Relaxed structures: NbS2

A second layer was laid on a sheet of NbS2, in different stackings. The atoms and the in-plane lattice relaxed, and the threefold axis kept the layers from sliding.

A sheet of NbS2, relaxed in rev-vdW-DF2 (VASP):
3
Lattice="3.3253 0 0 -1.6626 2.8798 0 0 0 16.1353" pbc="T T F"
S 1.663 0.96 6.5
Nb 0 0 8.066
S 1.663 0.96 9.632

A sheet of NbS2, two layers, parallel, S over S, relaxed in rev-vdW-DF2 (VASP):
6
Lattice="3.3237 0 0 -1.6618 2.8784 0 0 0 22.9626" pbc="T T F"
S 0 0 6.664
Nb 0 1.919 8.237
S 0 0 9.797
S 0 0 13.166
Nb 0 1.919 14.726
S 0 0 16.298

A sheet of NbS2, two layers, turned 180°, S over Nb, relaxed in rev-vdW-DF2 (VASP):
6
Lattice="3.3236 0 0 -1.6618 2.8783 0 0 0 22.2626" pbc="T T F"
S 0 0 6.51
Nb 0 1.919 8.081
S 0 0 9.644
S 0 1.919 12.619
Nb 0 0 14.182
S 0 1.919 15.753

A sheet of NbS2, two layers, turned 180°, S over S, relaxed in rev-vdW-DF2 (VASP):
6
Lattice="3.3234 0 0 -1.6617 2.8782 0 0 0 22.9626" pbc="T T F"
S 0 0 6.653
Nb 0 1.919 8.224
S 0 0 9.787
S 0 0 13.176
Nb 1.662 0.959 14.738
S 0 0 16.309

A sheet of NbS2, two layers, turned 180°, S over S, relaxed in LDA (GPAW):
6
Lattice="3.2725 0 0 -1.6362 2.8341 0 0 0 22.9626" pbc="T T F"
S 0 0 6.76
Nb 0 1.889 8.314
S 0 0 9.856
S 0 0 13.106
Nb 1.636 0.945 14.649
S 0 0 16.203

A sheet of NbS2, two layers, turned 180°, S over a hollow, relaxed in rev-vdW-DF2 (VASP):
6
Lattice="3.3233 0 0 -1.6617 2.8781 0 0 0 22.2626" pbc="T T F"
S 0 0 6.598
Nb 0 1.919 8.172
S 0 0 9.732
S 1.662 0.959 12.531
Nb 0 1.919 14.09
S 1.662 0.959 15.664
